Relaxed structures from a DFT study of W on Zr's site in ZrO2 (Pca21)

They can include metastable forms and reference structures, such as a clean host or a free molecule. Learned potentials proposed many of the starting structures, and made any amorphous part.

A periodic cell (O64WZr31, charge +2), relaxed in r2SCAN:
96
Lattice="10.5722 0 0 5.2861 -10.1442 0 5.2861 0 -10.1948" pbc="T T T"
Zr 16.033 -8.967 -10.188
Zr 13.391 -6.248 -10.18
Zr 8.13 -1.225 -10.169
Zr 18.603 -6.248 -10.147
O 20.06 -9.89 -8.997
O 6.716 -0.139 -8.967
O 14.682 -9.971 -8.907
O 11.995 -5.27 -8.906
O 17.277 -5.24 -8.916
O 9.359 -4.889 -8.912
O 14.63 -4.887 -8.922
O 12.06 -0.153 -8.899
O 11.216 -8 -8.524
O 16.563 -7.926 -8.388
O 13.905 -7.261 -8.365
O 6.01 -2.867 -8.387
O 11.289 -2.871 -8.391
O 8.646 -2.178 -8.361
O 13.935 -2.143 -8.38
O 8.618 -7.233 -8.342
Zr 13.084 -8.972 -7.654
Zr 18.327 -8.916 -7.607
Zr 10.41 -6.251 -7.641
Zr 15.685 -6.247 -7.629
Zr 7.772 -3.881 -7.634
Zr 13.05 -3.869 -7.65
Zr 5.146 -1.19 -7.648
Zr 10.443 -1.183 -7.619
O 9.145 -9.959 -6.403
O 14.427 -9.946 -6.36
O 6.5 -5.249 -6.369
O 11.785 -5.243 -6.369
O 9.155 -4.89 -6.374
O 14.419 -4.882 -6.367
O 6.513 -0.18 -6.392
O 11.779 -0.166 -6.333
O 12.467 -7.921 -5.9
O 7.198 -7.942 -5.809
O 9.847 -7.275 -5.843
O 15.139 -7.26 -5.81
O 7.22 -2.879 -5.823
O 12.498 -2.86 -5.845
O 4.58 -2.177 -5.836
O 9.863 -2.186 -5.814
Zr 10.734 -8.965 -5.111
Zr 16.006 -8.951 -5.066
Zr 13.362 -6.254 -5.108
Zr 8.093 -6.245 -5.106
Zr 5.441 -3.872 -5.107
Zr 10.738 -3.885 -5.097
Zr 8.089 -1.181 -5.102
Zr 13.376 -1.177 -5.1
O 14.633 -9.967 -3.799
O 9.35 -9.947 -3.825
O 6.698 -5.267 -3.82
O 12.006 -5.259 -3.813
O 9.351 -4.89 -3.82
O 14.641 -4.878 -3.825
O 6.704 -0.185 -3.831
O 12.008 -0.195 -3.766
O 11.303 -7.941 -3.299
O 8.633 -7.264 -3.267
O 13.953 -7.273 -3.265
O 6.004 -2.889 -3.27
O 11.296 -2.888 -3.275
O 3.364 -2.205 -3.292
O 8.642 -2.189 -3.26
O 6.011 -7.952 -3.243
Zr 7.788 -8.953 -2.551
Zr 13.045 -8.955 -2.559
Zr 10.413 -6.253 -2.554
Zr 5.142 -6.229 -2.611
Zr 7.771 -3.893 -2.553
Zr 5.12 -1.193 -2.562
Zr 10.402 -1.209 -2.565
Zr 13.063 -3.898 -2.547
O 9.119 -9.997 -1.265
O 6.504 -5.322 -1.26
O 11.773 -5.253 -1.257
O 3.863 -5.008 -1.262
O 9.145 -4.891 -1.266
O 6.519 -0.194 -1.268
O 14.499 -9.887 -1.218
O 1.104 -0.098 -1.2
O 12.517 -7.937 -0.737
O 9.819 -7.304 -0.746
O 1.924 -2.861 -0.749
O 7.229 -2.904 -0.718
O 4.574 -2.238 -0.747
O 9.854 -2.178 -0.741
O 7.162 -8.048 -0.61
O 4.648 -7.469 -0.628
W 5.471 -8.978 -0.007
Zr 5.458 -3.913 0
Zr 10.721 -3.877 -0.01
Zr 8.092 -1.198 -0.01

A periodic cell (O64WZr31, atomic moments summing to 1.9 μB), relaxed in r2SCAN:
96
Lattice="10.5722 0 0 5.2861 -10.1442 0 5.2861 0 -10.1948" pbc="T T T"
W 10.776 -8.992 -10.171
Zr 18.679 -6.285 -10.182
Zr 10.739 -3.885 -10.192
O 14.632 -9.959 -8.918
O 19.927 -9.909 -8.93
O 12.003 -5.253 -8.91
O 17.284 -5.259 -8.915
O 9.365 -4.881 -8.904
O 14.638 -4.885 -8.913
O 6.678 -0.185 -8.926
O 11.996 -0.189 -8.916
O 11.275 -7.948 -8.484
O 16.562 -7.953 -8.38
O 13.917 -7.265 -8.374
O 5.992 -2.882 -8.368
O 11.28 -2.88 -8.363
O 8.63 -2.183 -8.366
O 13.923 -2.167 -8.371
O 8.623 -7.236 -8.334
Zr 13.051 -8.964 -7.661
Zr 18.339 -8.957 -7.652
Zr 10.413 -6.259 -7.651
Zr 15.696 -6.256 -7.65
Zr 5.119 -1.174 -7.66
Zr 7.764 -3.891 -7.646
Zr 13.054 -3.879 -7.646
Zr 10.412 -1.181 -7.645
O 9.142 -9.962 -6.372
O 14.422 -9.955 -6.371
O 6.496 -5.258 -6.363
O 11.785 -5.25 -6.368
O 9.145 -4.886 -6.362
O 14.427 -4.884 -6.361
O 6.501 -0.184 -6.373
O 11.786 -0.186 -6.362
O 12.483 -7.933 -5.875
O 7.218 -7.952 -5.826
O 9.866 -7.268 -5.831
O 15.14 -7.269 -5.834
O 7.225 -2.886 -5.814
O 12.508 -2.878 -5.822
O 4.581 -2.191 -5.823
O 9.866 -2.187 -5.819
Zr 10.734 -8.962 -5.095
Zr 16.02 -8.956 -5.103
Zr 8.089 -6.258 -5.098
Zr 13.378 -6.257 -5.103
Zr 5.446 -3.889 -5.088
Zr 10.735 -3.886 -5.095
Zr 8.092 -1.186 -5.098
Zr 13.382 -1.187 -5.095
O 9.361 -9.961 -3.819
O 14.65 -9.962 -3.818
O 6.722 -5.257 -3.809
O 12.007 -5.258 -3.819
O 9.363 -4.888 -3.813
O 14.652 -4.898 -3.804
O 6.722 -0.18 -3.82
O 12.004 -0.19 -3.8
O 6.007 -7.942 -3.306
O 11.297 -7.949 -3.284
O 8.645 -7.269 -3.277
O 13.931 -7.275 -3.285
O 6.004 -2.877 -3.271
O 11.29 -2.882 -3.269
O 3.362 -2.201 -3.274
O 8.646 -2.184 -3.263
Zr 5.128 -1.183 -2.552
Zr 7.755 -8.952 -2.54
Zr 13.073 -8.962 -2.542
Zr 5.132 -6.281 -2.525
Zr 10.414 -6.26 -2.549
Zr 7.774 -3.884 -2.542
Zr 13.059 -3.899 -2.545
Zr 10.421 -1.178 -2.541
O 9.149 -9.967 -1.272
O 14.479 -9.929 -1.255
O 6.503 -5.255 -1.263
O 11.787 -5.265 -1.268
O 3.863 -4.917 -1.255
O 9.144 -4.894 -1.264
O 6.521 -0.193 -1.273
O 1.215 -0.176 -1.237
O 7.176 -7.955 -0.739
O 12.49 -7.956 -0.726
O 4.57 -7.319 -0.697
O 9.839 -7.281 -0.733
O 1.937 -2.885 -0.727
O 7.224 -2.877 -0.715
O 4.574 -2.197 -0.727
O 9.863 -2.194 -0.725
Zr 10.735 -8.967 -0.007
Zr 8.077 -6.266 -0.001
Zr 10.736 -3.895 -0.002
Zr 2.807 -1.191 -0.003
Zr 8.111 -1.169 -0.008

A periodic cell (O64WZr31, charge -2, atomic moments summing to 1.9 μB), relaxed in r2SCAN:
96
Lattice="10.5722 0 0 5.2861 -10.1442 0 5.2861 0 -10.1948" pbc="T T T"
Zr 13.356 -6.302 -10.164
Zr 18.721 -6.307 -10.184
W 11.198 -8.83 -9.927
O 14.655 -9.983 -8.973
O 19.997 -9.918 -8.992
O 11.978 -5.289 -8.884
O 17.292 -5.28 -8.92
O 9.35 -4.855 -8.906
O 14.635 -4.864 -8.907
O 6.675 -0.342 -8.87
O 12.015 -0.187 -8.942
O 16.56 -7.974 -8.362
O 11.3 -2.89 -8.375
O 8.649 -2.2 -8.385
O 8.601 -7.203 -8.31
O 13.929 -7.201 -8.325
O 5.98 -2.928 -8.347
O 13.922 -2.177 -8.347
O 11.121 -8.026 -8.002
Zr 18.39 -8.968 -7.705
Zr 13.002 -8.932 -7.707
Zr 15.711 -6.252 -7.653
Zr 7.759 -3.88 -7.656
Zr 5.111 -1.171 -7.681
Zr 10.413 -1.183 -7.682
Zr 10.38 -6.206 -7.59
Zr 13.061 -3.901 -7.64
O 9.17 -9.956 -6.405
O 14.464 -9.975 -6.435
O 6.522 -0.203 -6.36
O 11.831 -0.213 -6.414
O 6.503 -5.268 -6.35
O 11.8 -5.25 -6.333
O 9.138 -4.872 -6.347
O 14.444 -4.878 -6.345
O 9.884 -2.197 -5.854
O 7.256 -7.98 -5.848
O 15.167 -7.263 -5.835
O 7.232 -2.892 -5.815
O 12.52 -2.891 -5.815
O 4.588 -2.197 -5.808
O 12.554 -7.967 -5.724
O 9.874 -7.213 -5.73
Zr 16.025 -8.985 -5.184
Zr 10.763 -8.943 -5.13
Zr 8.083 -6.272 -5.086
Zr 13.417 -6.261 -5.058
Zr 5.458 -3.898 -5.07
Zr 10.741 -3.872 -5.066
Zr 8.107 -1.171 -5.136
Zr 13.398 -1.191 -5.132
O 9.357 -9.964 -3.869
O 14.65 -9.949 -3.886
O 11.98 -0.226 -3.859
O 6.751 -5.251 -3.787
O 12.024 -5.26 -3.798
O 9.378 -4.895 -3.804
O 14.69 -4.918 -3.779
O 6.715 -0.203 -3.828
O 5.99 -7.954 -3.409
O 8.645 -7.267 -3.284
O 6.003 -2.874 -3.265
O 11.283 -2.889 -3.253
O 3.349 -2.199 -3.288
O 8.663 -2.217 -3.333
O 11.261 -7.971 -3.248
O 13.938 -7.258 -3.207
Zr 7.735 -8.974 -2.635
Zr 13.055 -8.983 -2.563
Zr 5.119 -1.172 -2.577
Zr 5.182 -6.35 -2.455
Zr 10.409 -6.266 -2.543
Zr 7.788 -3.876 -2.535
Zr 13.068 -3.895 -2.527
Zr 10.399 -1.145 -2.529
O 14.284 -10.126 -1.419
O 9.117 -9.931 -1.319
O 11.796 -5.273 -1.266
O 9.139 -4.903 -1.26
O 6.434 -0.179 -1.278
O 1.199 -0.126 -1.275
O 6.499 -5.199 -1.245
O 3.864 -4.912 -1.249
O 7.185 -7.798 -1.02
O 4.558 -2.191 -0.751
O 12.531 -7.98 -0.707
O 9.867 -7.256 -0.693
O 1.936 -2.876 -0.727
O 7.219 -2.853 -0.725
O 9.873 -2.228 -0.729
O 4.675 -7.278 -0.611
Zr 10.73 -8.962 -0.019
Zr 5.439 -3.87 -0.003
Zr 10.745 -3.904 -0.003
Zr 8.118 -1.157 -0.019
Zr 2.79 -1.133 -0.031

A periodic cell (O64WZr31, charge -4), relaxed in r2SCAN:
96
Lattice="10.5722 0 0 5.2861 -10.1442 0 5.2861 0 -10.1948" pbc="T T T"
Zr 13.163 -6.473 -9.969
W 11.032 -8.366 -9.678
O 14.611 -9.937 -8.979
O 19.852 -9.805 -8.995
O 9.331 -4.836 -8.956
O 11.953 -0.176 -8.977
O 6.655 -0.125 -8.974
O 17.267 -5.242 -8.926
O 11.988 -5.118 -8.859
O 14.638 -4.831 -8.882
O 16.501 -7.962 -8.359
O 5.999 -2.834 -8.365
O 11.301 -2.826 -8.377
O 8.623 -2.155 -8.366
O 13.936 -2.102 -8.366
O 8.517 -7.153 -8.266
O 13.89 -7.121 -8.092
Zr 5.137 -1.054 -7.755
Zr 18.332 -8.954 -7.72
Zr 10.455 -6.336 -7.699
Zr 7.777 -3.873 -7.674
Zr 10.4 -1.155 -7.706
Zr 13.048 -8.936 -7.624
O 11.065 -8.341 -7.615
Zr 15.721 -6.206 -7.641
Zr 13.097 -3.84 -7.647
O 11.843 -0.206 -6.452
O 14.512 -9.967 -6.413
O 9.172 -9.943 -6.42
O 11.863 -5.293 -6.354
O 6.529 -5.247 -6.365
O 9.173 -4.86 -6.39
O 6.595 -0.308 -6.37
O 14.483 -4.826 -6.345
O 7.262 -7.971 -5.841
O 15.214 -7.206 -5.773
O 7.266 -2.922 -5.794
O 12.526 -2.893 -5.809
O 4.606 -2.171 -5.843
O 9.904 -2.2 -5.848
O 9.901 -7.181 -5.673
O 12.639 -8.039 -5.598
Zr 16.043 -8.971 -5.181
Zr 10.783 -8.941 -5.188
Zr 13.415 -1.175 -5.154
Zr 8.117 -6.252 -5.114
Zr 13.422 -6.233 -5.09
Zr 5.471 -3.854 -5.093
Zr 10.748 -3.924 -5.113
Zr 8.134 -1.195 -5.122
O 9.371 -9.964 -3.897
O 14.648 -9.945 -3.888
O 11.973 -0.198 -3.934
O 6.742 -5.252 -3.801
O 12.012 -5.263 -3.81
O 9.369 -4.9 -3.83
O 14.668 -4.887 -3.812
O 6.717 -0.203 -3.842
O 5.971 -7.959 -3.398
O 8.608 -7.255 -3.264
O 5.986 -2.875 -3.265
O 11.271 -2.901 -3.26
O 3.347 -2.194 -3.307
O 8.646 -2.235 -3.314
O 11.228 -7.986 -3.213
O 13.914 -7.222 -3.215
Zr 7.702 -8.995 -2.61
Zr 13.049 -8.956 -2.591
Zr 5.123 -1.158 -2.59
Zr 5.163 -6.3 -2.544
Zr 10.343 -6.278 -2.51
Zr 7.796 -3.908 -2.51
Zr 13.045 -3.887 -2.543
Zr 10.408 -1.149 -2.539
O 14.309 -10.095 -1.432
O 1.373 -0.387 -1.432
O 9.164 -9.925 -1.327
O 11.796 -5.305 -1.267
O 3.863 -4.893 -1.287
O 9.178 -4.842 -1.283
O 6.46 -0.171 -1.305
O 6.469 -5.24 -1.238
O 7.095 -7.97 -0.975
O 4.574 -7.299 -0.764
O 4.555 -2.173 -0.75
O 12.501 -7.961 -0.699
O 9.771 -7.268 -0.658
O 1.962 -2.949 -0.687
O 7.217 -2.838 -0.739
O 9.885 -2.182 -0.7
Zr 10.706 -8.953 -0.052
Zr 2.754 -1.133 -0.066
Zr 13.421 -6.261 -0.009
Zr 5.445 -3.864 -0.006
Zr 10.713 -3.914 -0.015
Zr 8.11 -1.118 -0.045

A periodic cell (O64WZr31, charge -3, atomic moments summing to 1 μB), relaxed in r2SCAN:
96
Lattice="10.5722 0 0 5.2861 -10.1442 0 5.2861 0 -10.1948" pbc="T T T"
Zr 13.205 -6.432 -10.009
W 11.007 -8.46 -9.729
O 14.619 -9.933 -8.976
O 19.918 -9.823 -8.988
O 9.343 -4.843 -8.955
O 11.981 -0.165 -8.971
O 6.672 -0.129 -8.967
O 17.279 -5.247 -8.921
O 12 -5.142 -8.857
O 14.64 -4.853 -8.892
O 16.52 -7.956 -8.356
O 5.997 -2.849 -8.365
O 11.3 -2.833 -8.38
O 8.623 -2.155 -8.372
O 13.935 -2.108 -8.363
O 8.58 -7.18 -8.307
O 13.868 -7.136 -8.12
Zr 18.353 -8.952 -7.714
O 11.06 -8.278 -7.66
Zr 10.457 -6.292 -7.677
Zr 7.779 -3.871 -7.671
Zr 10.404 -1.154 -7.703
Zr 5.141 -1.09 -7.734
Zr 13.036 -8.945 -7.625
Zr 15.719 -6.215 -7.638
Zr 13.097 -3.841 -7.643
O 14.501 -9.964 -6.415
O 9.175 -9.946 -6.417
O 6.527 -5.25 -6.363
O 11.846 -5.285 -6.354
O 9.176 -4.873 -6.399
O 6.583 -0.288 -6.371
O 11.84 -0.204 -6.446
O 14.474 -4.834 -6.349
O 9.899 -2.197 -5.853
O 7.266 -7.969 -5.847
O 15.208 -7.212 -5.781
O 7.263 -2.919 -5.799
O 12.523 -2.893 -5.81
O 4.604 -2.176 -5.841
O 9.897 -7.177 -5.674
O 12.622 -8.033 -5.612
Zr 16.04 -8.971 -5.18
Zr 10.773 -8.936 -5.176
Zr 13.411 -1.177 -5.154
Zr 8.106 -6.254 -5.103
Zr 13.418 -6.239 -5.085
Zr 5.468 -3.863 -5.089
Zr 10.744 -3.91 -5.102
Zr 8.129 -1.192 -5.119
O 9.359 -9.955 -3.889
O 14.649 -9.948 -3.886
O 11.979 -0.195 -3.926
O 6.734 -5.254 -3.795
O 12.006 -5.262 -3.81
O 9.363 -4.898 -3.829
O 14.667 -4.891 -3.811
O 6.713 -0.2 -3.841
O 5.975 -7.965 -3.388
O 5.987 -2.873 -3.265
O 11.272 -2.896 -3.26
O 3.346 -2.19 -3.304
O 8.647 -2.231 -3.315
O 11.224 -7.985 -3.209
O 8.6 -7.257 -3.247
O 13.913 -7.226 -3.22
Zr 7.704 -9.005 -2.617
Zr 13.05 -8.957 -2.586
Zr 5.124 -1.155 -2.592
Zr 5.157 -6.305 -2.532
Zr 10.347 -6.274 -2.519
Zr 7.792 -3.902 -2.517
Zr 13.047 -3.885 -2.548
Zr 10.408 -1.147 -2.536
O 14.312 -10.092 -1.423
O 1.359 -0.354 -1.412
O 9.157 -9.911 -1.321
O 11.789 -5.302 -1.268
O 3.862 -4.89 -1.285
O 9.163 -4.855 -1.278
O 6.461 -0.174 -1.3
O 6.472 -5.24 -1.228
O 7.061 -7.921 -0.958
O 4.556 -7.305 -0.759
O 4.557 -2.168 -0.754
O 12.497 -7.957 -0.704
O 1.959 -2.944 -0.691
O 7.219 -2.841 -0.736
O 9.884 -2.19 -0.706
O 9.77 -7.258 -0.636
Zr 2.766 -1.142 -0.069
Zr 10.719 -8.953 -0.045
Zr 13.407 -6.253 -0.018
Zr 5.444 -3.856 -0.009
Zr 10.715 -3.917 -0.017
Zr 8.114 -1.129 -0.046

A periodic cell (O64WZr31, charge -1, atomic moments summing to 2.8 μB), relaxed in r2SCAN:
96
Lattice="10.5722 0 0 5.2861 -10.1442 0 5.2861 0 -10.1948" pbc="T T T"
Zr 18.708 -6.3 -10.192
W 10.979 -8.884 -10.002
O 19.963 -9.93 -8.968
O 14.643 -9.962 -8.935
O 11.998 -5.27 -8.905
O 17.293 -5.272 -8.919
O 9.358 -4.864 -8.912
O 14.643 -4.874 -8.913
O 6.723 -0.23 -8.877
O 12.006 -0.186 -8.926
O 16.569 -7.962 -8.367
O 13.922 -7.257 -8.384
O 5.999 -2.892 -8.368
O 11.298 -2.882 -8.383
O 8.645 -2.19 -8.379
O 8.625 -7.225 -8.328
O 13.927 -2.175 -8.349
O 11.234 -7.969 -8.162
Zr 18.371 -8.963 -7.683
Zr 15.708 -6.257 -7.657
Zr 7.765 -3.889 -7.656
Zr 5.122 -1.167 -7.677
Zr 10.42 -1.184 -7.669
Zr 13.065 -8.95 -7.633
Zr 10.396 -6.216 -7.612
Zr 13.061 -3.885 -7.641
O 9.163 -9.954 -6.389
O 14.452 -9.965 -6.392
O 6.5 -5.266 -6.364
O 9.141 -4.879 -6.355
O 14.44 -4.886 -6.361
O 6.518 -0.2 -6.359
O 11.811 -0.199 -6.386
O 11.797 -5.248 -6.348
O 7.244 -7.969 -5.833
O 12.543 -7.973 -5.768
O 15.155 -7.273 -5.845
O 9.878 -7.238 -5.765
O 7.228 -2.892 -5.822
O 12.516 -2.882 -5.818
O 4.586 -2.19 -5.821
O 9.877 -2.194 -5.85
Zr 10.748 -8.957 -5.109
Zr 16.037 -8.971 -5.13
Zr 8.088 -6.269 -5.087
Zr 13.398 -6.256 -5.08
Zr 5.454 -3.89 -5.091
Zr 10.736 -3.871 -5.073
Zr 8.102 -1.189 -5.11
Zr 13.391 -1.182 -5.113
O 14.654 -9.954 -3.86
O 9.356 -9.957 -3.836
O 6.73 -5.253 -3.811
O 12.016 -5.259 -3.813
O 9.371 -4.899 -3.815
O 14.663 -4.902 -3.805
O 6.716 -0.203 -3.817
O 11.996 -0.2 -3.83
O 11.271 -7.967 -3.267
O 6.005 -7.948 -3.328
O 8.634 -7.261 -3.254
O 13.929 -7.263 -3.255
O 5.999 -2.879 -3.274
O 11.285 -2.886 -3.258
O 3.354 -2.198 -3.285
O 8.66 -2.22 -3.325
Zr 7.744 -8.967 -2.563
Zr 10.422 -6.265 -2.553
Zr 7.779 -3.88 -2.56
Zr 5.121 -1.18 -2.561
Zr 13.061 -8.981 -2.549
Zr 5.139 -6.305 -2.505
Zr 13.062 -3.894 -2.544
Zr 10.402 -1.152 -2.521
O 14.295 -10.11 -1.384
O 9.125 -9.958 -1.284
O 11.805 -5.269 -1.274
O 6.515 -5.244 -1.265
O 3.871 -4.907 -1.262
O 9.158 -4.878 -1.275
O 1.205 -0.172 -1.267
O 6.438 -0.18 -1.267
O 7.264 -7.909 -0.77
O 12.517 -7.973 -0.714
O 4.62 -7.294 -0.69
O 9.884 -7.244 -0.718
O 1.945 -2.889 -0.726
O 7.219 -2.875 -0.74
O 4.566 -2.202 -0.735
O 9.872 -2.222 -0.716
Zr 10.727 -8.953 -0.011
Zr 8.102 -6.229 -0.013
Zr 5.45 -3.888 -0.01
Zr 10.752 -3.899 -0.01
Zr 2.798 -1.175 -0.021
Zr 8.099 -1.173 -0.016

A periodic cell (O64WZr31, charge +1, atomic moments summing to 0.9 μB), relaxed in r2SCAN:
96
Lattice="10.5722 0 0 5.2861 -10.1442 0 5.2861 0 -10.1948" pbc="T T T"
Zr 18.649 -6.27 -10.174
Zr 13.381 -6.247 -10.191
Zr 8.111 -1.206 -10.182
O 6.69 -0.167 -8.955
O 14.656 -9.965 -8.91
O 19.991 -9.881 -8.943
O 11.998 -5.267 -8.907
O 17.284 -5.25 -8.923
O 9.365 -4.884 -8.911
O 14.634 -4.886 -8.921
O 12.029 -0.169 -8.908
O 11.218 -8.003 -8.507
O 16.561 -7.939 -8.386
O 13.901 -7.266 -8.377
O 6.001 -2.873 -8.382
O 11.284 -2.875 -8.378
O 8.638 -2.181 -8.37
O 13.929 -2.156 -8.377
O 8.621 -7.233 -8.346
Zr 13.069 -8.975 -7.658
Zr 13.052 -3.873 -7.65
Zr 5.13 -1.176 -7.66
Zr 18.339 -8.938 -7.632
Zr 10.407 -6.253 -7.646
Zr 15.691 -6.252 -7.644
Zr 7.767 -3.887 -7.645
Zr 10.429 -1.182 -7.632
O 9.141 -9.962 -6.379
O 14.421 -9.952 -6.363
O 6.495 -5.254 -6.37
O 11.782 -5.245 -6.37
O 9.149 -4.891 -6.373
O 14.421 -4.884 -6.367
O 6.507 -0.182 -6.385
O 11.781 -0.173 -6.347
O 12.47 -7.922 -5.901
O 7.208 -7.945 -5.817
O 9.852 -7.271 -5.839
O 15.137 -7.268 -5.832
O 7.224 -2.884 -5.82
O 12.502 -2.868 -5.838
O 4.581 -2.186 -5.833
O 9.862 -2.187 -5.821
Zr 10.735 -8.962 -5.107
Zr 16.013 -8.952 -5.083
Zr 13.37 -6.255 -5.11
Zr 8.087 -6.25 -5.101
Zr 5.443 -3.88 -5.099
Zr 10.735 -3.884 -5.099
Zr 8.09 -1.187 -5.097
Zr 13.381 -1.185 -5.098
O 9.359 -9.951 -3.819
O 14.645 -9.965 -3.802
O 6.708 -5.261 -3.815
O 12.006 -5.255 -3.82
O 9.358 -4.885 -3.819
O 14.648 -4.889 -3.816
O 6.717 -0.176 -3.826
O 12.014 -0.194 -3.783
O 6.01 -7.948 -3.274
O 11.299 -7.94 -3.298
O 8.636 -7.257 -3.266
O 13.94 -7.274 -3.293
O 6.008 -2.879 -3.273
O 11.295 -2.879 -3.279
O 3.369 -2.203 -3.286
O 8.645 -2.182 -3.257
Zr 7.779 -8.955 -2.552
Zr 5.136 -6.258 -2.567
Zr 10.415 -6.253 -2.553
Zr 13.063 -3.897 -2.552
Zr 5.128 -1.186 -2.556
Zr 13.06 -8.95 -2.549
Zr 7.771 -3.886 -2.548
Zr 10.415 -1.192 -2.549
O 9.133 -9.983 -1.268
O 6.51 -5.282 -1.264
O 11.783 -5.254 -1.266
O 3.864 -4.955 -1.261
O 9.15 -4.885 -1.265
O 6.524 -0.19 -1.271
O 14.496 -9.881 -1.221
O 1.157 -0.101 -1.229
O 1.928 -2.861 -0.75
O 7.153 -8.004 -0.664
O 12.484 -7.938 -0.738
O 4.586 -7.399 -0.708
O 9.819 -7.293 -0.744
O 7.232 -2.883 -0.713
O 4.576 -2.216 -0.738
O 9.865 -2.176 -0.732
W 5.481 -8.958 -0.002
Zr 10.739 -8.965 0
Zr 5.46 -3.896 0.001
Zr 10.733 -3.883 -0.006
Zr 8.111 -1.171 -0.005

A periodic cell (O64WZr31, charge -3, atomic moments summing to 1 μB), relaxed in r2SCAN:
96
Lattice="10.5722 0 0 5.2861 -10.1442 0 5.2861 0 -10.1948" pbc="T T T"
Zr 10.717 -3.852 -10.186
Zr 13.201 -6.447 -10.011
W 11.2 -8.644 -9.858
O 14.64 -9.966 -8.959
O 19.962 -9.895 -8.987
O 17.287 -5.261 -8.913
O 9.348 -4.864 -8.933
O 14.638 -4.866 -8.88
O 6.684 -0.239 -8.895
O 12 -0.171 -8.943
O 11.985 -5.177 -8.835
O 16.541 -7.963 -8.356
O 11.306 -2.848 -8.367
O 8.638 -2.189 -8.391
O 8.612 -7.206 -8.328
O 5.994 -2.889 -8.35
O 13.932 -2.15 -8.339
O 13.88 -7.153 -8.132
O 11.078 -8.203 -7.811
Zr 18.39 -8.965 -7.71
Zr 10.446 -6.271 -7.65
Zr 7.774 -3.882 -7.66
Zr 10.411 -1.175 -7.681
Zr 5.127 -1.131 -7.698
Zr 13.029 -8.949 -7.633
Zr 15.717 -6.233 -7.633
Zr 13.091 -3.875 -7.625
O 9.176 -9.958 -6.403
O 14.486 -9.985 -6.406
O 9.174 -4.891 -6.384
O 11.843 -0.223 -6.418
O 6.524 -5.268 -6.347
O 11.834 -5.286 -6.33
O 14.472 -4.855 -6.327
O 6.555 -0.257 -6.342
O 7.273 -7.985 -5.856
O 9.889 -2.213 -5.852
O 15.196 -7.246 -5.798
O 7.256 -2.916 -5.802
O 12.523 -2.904 -5.794
O 4.599 -2.196 -5.813
O 9.894 -7.207 -5.717
O 12.592 -8.013 -5.64
Zr 16.036 -8.987 -5.181
Zr 10.771 -8.943 -5.141
Zr 8.104 -6.269 -5.098
Zr 13.428 -6.255 -5.06
Zr 5.471 -3.893 -5.062
Zr 10.744 -3.905 -5.076
Zr 8.121 -1.196 -5.103
Zr 13.411 -1.196 -5.138
O 9.364 -9.971 -3.874
O 14.661 -9.961 -3.872
O 11.984 -0.237 -3.866
O 6.761 -5.255 -3.779
O 12.018 -5.268 -3.792
O 9.376 -4.911 -3.817
O 14.69 -4.918 -3.781
O 6.72 -0.205 -3.815
O 5.982 -7.961 -3.44
O 8.633 -7.28 -3.293
O 5.994 -2.871 -3.261
O 11.268 -2.893 -3.251
O 3.346 -2.201 -3.288
O 8.656 -2.233 -3.306
O 11.231 -7.981 -3.217
O 13.925 -7.249 -3.213
Zr 7.717 -8.99 -2.647
Zr 13.042 -8.963 -2.563
Zr 5.12 -1.173 -2.572
Zr 5.183 -6.358 -2.462
Zr 10.359 -6.272 -2.506
Zr 7.791 -3.902 -2.499
Zr 13.051 -3.895 -2.536
Zr 10.403 -1.146 -2.504
O 14.265 -10.125 -1.419
O 9.097 -9.929 -1.316
O 11.784 -5.283 -1.255
O 3.842 -4.891 -1.259
O 9.153 -4.875 -1.266
O 6.42 -0.171 -1.273
O 1.2 -0.114 -1.271
O 6.454 -5.194 -1.215
O 7.072 -7.779 -1.11
O 12.487 -7.962 -0.707
O 4.571 -7.308 -0.712
O 9.78 -7.275 -0.651
O 1.919 -2.869 -0.734
O 7.21 -2.837 -0.723
O 4.546 -2.174 -0.746
O 9.874 -2.208 -0.698
Zr 10.71 -8.954 -0.02
Zr 13.419 -6.281 -0.007
Zr 10.707 -3.925 0
Zr 2.762 -1.13 -0.042
Zr 8.108 -1.144 -0.014
